Relaxed structures: GaP

In GaP, one Ga atom in 16 was replaced by Si, Fe or Pb. All runs used one cell of 32 atoms, in which the atoms and the lattice relaxed.

Fe substituting for Ga in GaP (F-43m), 1 in 16, spin-polarized, relaxed in PBE (Quantum ESPRESSO) (doubtful):
{"group": "I-43m", "cell": {"a": 10.988}, "sites": [["Fe", "2a", 0, 0, 0], ["Ga", "6b", 0, 0, 0.5], ["Ga", "24g", 0.0008, 0.2492, 0.2492], ["P", "8c", 0.1215, 0.1215, 0.1215], ["P", "24g", 0.125, 0.125, 0.6253]]}
